Relaxed structures: InGa4P3As2

In InGa4P3As2, one As atom in 6 was replaced by O, Ge or Se. All runs used one cell of 30 atoms, in which the atoms and the lattice relaxed.

O substituting for As in InGa4P3As2 (I-4m2), 1 in 6, relaxed in r2SCAN:
30
Lattice="3.8912 3.8937 0 -7.777 3.8883 0 1.9456 1.9469 14.1806" pbc="T T T"
In 3.891 3.894 0.029
As -0.021 2.005 1.624
As -3.865 5.777 1.624
As 0.003 5.838 1.606
Ga 1.946 1.947 3.049
Ga -1.951 1.915 3.062
Ga -1.935 5.867 3.062
P -5.839 3.898 4.423
P -1.943 3.891 4.41
P 1.953 3.884 4.423
Ga -3.886 3.891 5.771
Ga 0 3.891 5.771
Ga 3.891 3.894 5.774
P 0.02 1.942 7.123
P -3.906 5.84 7.123
P 0.003 5.838 7.138
Ga 1.946 1.947 8.506
Ga -1.975 5.835 8.464
Ga 1.98 5.841 8.464
P -1.943 3.891 9.819
P 1.945 3.916 9.843
P -1.94 7.76 9.843
Ga 3.891 3.894 11.185
Ga -0.01 4.116 11.17
Ga 0.015 7.56 11.17
O 0.003 5.838 12.092
As -3.77 5.721 12.579
As 3.775 5.954 12.579
In -1.569 5.808 14.036
In 1.574 5.867 14.036

O substituting for As in InGa4P3As2 (I-4m2), 1 in 6, relaxed in PBEsol:
30
Lattice="3.8862 3.8892 0 -7.7655 3.8824 0 1.9431 1.9446 14.1077" pbc="T T T"
In 3.886 3.889 0.043
As -0.024 2.021 1.606
As -3.855 5.751 1.606
As 0.003 5.83 1.574
Ga -1.952 1.914 3.041
Ga 1.943 1.945 3.027
Ga -1.927 5.858 3.041
P -5.831 3.893 4.396
P -1.94 3.886 4.383
P 1.952 3.879 4.396
Ga -3.882 3.886 5.739
Ga 0.002 3.885 5.739
Ga 3.886 3.889 5.744
P 0.022 1.94 7.087
P -3.901 5.832 7.087
P 0.003 5.83 7.1
Ga -1.97 5.823 8.422
Ga 1.977 5.837 8.422
Ga 1.943 1.945 8.468
P -1.94 3.886 9.781
P 1.938 3.915 9.794
P -1.931 7.745 9.794
Ga 3.886 3.889 11.121
Ga -0.007 4.105 11.132
Ga 0.013 7.555 11.132
O 0.003 5.83 12.098
As -3.782 5.722 12.512
As 3.789 5.939 12.512
In -1.58 5.799 13.935
In 1.586 5.862 13.935

O substituting for As in InGa4P3As2 (I-4m2), 1 in 6, relaxed in r2SCAN+rVV10:
30
Lattice="3.8784 3.8806 0 -7.7516 3.8753 0 1.9392 1.9403 14.1271" pbc="T T T"
In 3.878 3.881 0.033
As -0.02 2.005 1.614
As -3.853 5.751 1.614
As 0.003 5.818 1.592
Ga -1.945 1.909 3.046
Ga 1.939 1.94 3.035
Ga -1.928 5.847 3.046
P -5.82 3.885 4.405
P -1.937 3.878 4.39
P 1.947 3.871 4.405
Ga -3.873 3.878 5.748
Ga 0 3.878 5.748
Ga 3.878 3.881 5.752
P 0.021 1.936 7.097
P -3.894 5.82 7.097
P 0.003 5.818 7.111
Ga -1.968 5.815 8.434
Ga 1.973 5.821 8.434
Ga 1.939 1.94 8.477
P -1.937 3.878 9.786
P 1.938 3.903 9.809
P -1.933 7.734 9.809
Ga 3.878 3.881 11.147
Ga -0.009 4.099 11.134
Ga 0.014 7.538 11.134
O 0.003 5.818 12.059
As -3.758 5.703 12.535
As 3.763 5.933 12.535
In -1.556 5.788 13.972
In 1.561 5.848 13.972

Ge substituting for As in InGa4P3As2 (I-4m2), 1 in 6, relaxed in r2SCAN:
30
Lattice="3.9205 3.98 0 -7.8368 3.9759 0 1.9602 1.99 14.2712" pbc="T T T"
In -3.846 3.972 0.037
In -0.07 3.984 0.037
In 3.92 3.98 0.011
As 0.007 1.985 1.685
As -3.923 5.971 1.685
As 0.002 5.968 1.7
Ga -1.954 1.981 3.13
Ga 1.96 1.99 3.133
Ga -1.962 5.975 3.13
P -1.958 3.978 4.448
P -5.875 3.979 4.46
P 1.959 3.977 4.46
Ga -3.911 3.976 5.804
Ga -0.005 3.98 5.804
Ga 3.92 3.98 5.807
P -0.005 1.991 7.126
P -3.911 5.965 7.126
P 0.002 5.968 7.126
Ga 1.96 1.99 8.464
Ga -1.952 5.972 8.479
Ga 1.956 5.964 8.479
P -1.958 3.978 9.789
P 1.959 3.963 9.8
P -1.955 7.973 9.8
Ga -0.007 3.989 11.161
Ga 3.92 3.98 11.153
Ga 0.011 7.947 11.161
Ge 0.002 5.968 12.519
As -3.886 5.974 12.573
As 3.89 5.962 12.573

Ge substituting for As in InGa4P3As2 (I-4m2), 1 in 6, relaxed in PBEsol:
30
Lattice="3.9133 3.9667 0 -7.8219 3.962 0 1.9566 1.9833 14.2347" pbc="T T T"
In -3.837 3.957 0.032
In -0.072 3.972 0.032
In 3.913 3.967 0.006
As 0.007 1.979 1.678
As -3.916 5.95 1.678
As 0.002 5.948 1.696
Ga -1.949 1.974 3.123
Ga 1.957 1.983 3.127
Ga -1.959 5.955 3.123
P -1.954 3.964 4.438
P -5.864 3.965 4.451
P 1.955 3.964 4.451
Ga -3.903 3.962 5.79
Ga -0.006 3.967 5.79
Ga 3.913 3.967 5.793
P -0.006 1.984 7.109
P -3.903 5.944 7.109
P 0.002 5.948 7.109
Ga 1.957 1.983 8.441
Ga 1.953 5.943 8.457
Ga -1.948 5.952 8.457
P 1.955 3.95 9.776
P -1.954 3.964 9.764
P -1.95 7.946 9.776
Ga -0.007 3.972 11.129
Ga 3.913 3.967 11.123
Ga 0.011 7.923 11.129
Ge 0.002 5.948 12.49
As 3.882 5.942 12.546
As -3.877 5.953 12.546

Ge substituting for As in InGa4P3As2 (I-4m2), 1 in 6, relaxed in r2SCAN+rVV10:
30
Lattice="3.9066 3.9663 0 -7.8089 3.962 0 1.9533 1.9831 14.2264" pbc="T T T"
In -3.831 3.958 0.036
In -0.071 3.97 0.036
In 3.907 3.966 0.01
As 0.007 1.978 1.679
As 0.002 5.947 1.695
As -3.909 5.95 1.679
Ga -1.946 1.974 3.12
Ga 1.953 1.983 3.123
Ga -1.956 5.954 3.12
P -5.854 3.965 4.445
P -1.951 3.964 4.433
P 1.952 3.964 4.445
Ga -3.897 3.962 5.786
Ga -0.006 3.967 5.786
Ga 3.907 3.966 5.789
P -0.006 1.984 7.104
P -3.897 5.944 7.104
P 0.002 5.947 7.104
Ga 1.953 1.983 8.437
Ga 1.949 5.943 8.454
Ga -1.945 5.952 8.454
P 1.952 3.949 9.77
P -1.951 3.964 9.758
P -1.947 7.946 9.77
Ga -0.007 3.974 11.127
Ga 3.907 3.966 11.119
Ga 0.011 7.921 11.127
Ge 0.002 5.947 12.479
As 3.875 5.941 12.535
As -3.871 5.954 12.535

Se substituting for As in InGa4P3As2 (I-4m2), 1 in 6, relaxed in r2SCAN:
30
Lattice="3.9726 3.9931 0 -7.9389 3.9869 0 1.9863 1.9966 14.1598" pbc="T T T"
In -4.018 3.996 0.076
In 0.051 3.984 0.076
As -0.006 1.967 1.681
As -3.96 6.013 1.681
As 0.003 5.987 1.698
Ga -1.979 1.992 3.125
Ga 1.986 1.997 3.11
Ga -1.987 5.988 3.125
P -5.952 3.991 4.431
P -1.983 3.99 4.432
P 1.986 3.989 4.431
Ga -3.967 3.99 5.761
Ga 0.001 3.99 5.761
Ga 3.973 3.993 5.758
P 0 1.994 7.075
P -3.966 5.986 7.075
P 0.003 5.987 7.073
Ga 1.986 1.997 8.391
Ga -1.981 5.993 8.385
Ga 1.987 5.98 8.385
P -1.983 3.99 9.705
P 1.998 3.991 9.721
P -1.992 7.982 9.721
Ga 0.002 3.919 10.994
Ga 0.004 8.054 10.994
Ga 3.973 3.993 11.059
As -3.946 5.985 12.488
Se 0.003 5.987 12.465
As 3.952 5.988 12.488
In 1.986 1.997 14.15

Se substituting for As in InGa4P3As2 (I-4m2), 1 in 6, relaxed in PBEsol:
30
Lattice="3.9628 3.9834 0 -7.9185 3.9763 0 1.9814 1.9917 14.1129" pbc="T T T"
In -4.005 3.987 0.075
In 0.049 3.972 0.075
As -0.007 1.959 1.675
As -3.948 6 1.675
As 0.004 5.972 1.693
Ga -1.975 1.987 3.119
Ga 1.981 1.992 3.1
Ga -1.981 5.973 3.119
P -5.937 3.981 4.418
P -1.978 3.98 4.42
P 1.981 3.978 4.418
Ga -3.957 3.98 5.744
Ga 0.002 3.979 5.744
Ga 3.963 3.983 5.74
P 0.004 5.972 7.049
P 0 1.988 7.051
P -3.956 5.971 7.051
Ga 1.981 1.992 8.363
Ga -1.976 5.977 8.356
Ga 1.983 5.966 8.356
P -1.978 3.98 9.67
P 1.994 3.982 9.686
P -1.987 7.961 9.686
Ga 0.003 3.913 10.958
Ga 3.963 3.983 11.018
Ga 0.004 8.03 10.958
As -3.935 5.971 12.447
Se 0.004 5.972 12.426
As 3.942 5.972 12.447
In 1.981 1.992 14.101

Se substituting for As in InGa4P3As2 (I-4m2), 1 in 6, relaxed in r2SCAN+rVV10:
30
Lattice="3.9578 3.9761 0 -7.91 3.9704 0 1.9789 1.9881 14.1166" pbc="T T T"
In -3.999 3.98 0.077
In 0.047 3.967 0.077
As -0.007 1.957 1.675
As -3.946 5.989 1.675
As 0.003 5.961 1.694
Ga -1.972 1.983 3.114
Ga 1.979 1.988 3.098
Ga -1.98 5.963 3.114
P -5.93 3.974 4.417
P -1.976 3.973 4.418
P 1.978 3.972 4.417
Ga -3.953 3.973 5.743
Ga 0.001 3.973 5.743
Ga 3.958 3.976 5.739
P 0 1.985 7.053
P -3.952 5.961 7.053
P 0.003 5.961 7.052
Ga 1.979 1.988 8.366
Ga -1.974 5.968 8.361
Ga 1.98 5.955 8.361
P -1.976 3.973 9.676
P 1.991 3.974 9.693
P -1.986 7.949 9.693
Ga 0.002 3.903 10.96
Ga 3.958 3.976 11.027
Ga 0.004 8.02 10.96
Se 0.003 5.961 12.426
As -3.929 5.959 12.452
As 3.935 5.964 12.452
In 1.979 1.988 14.106
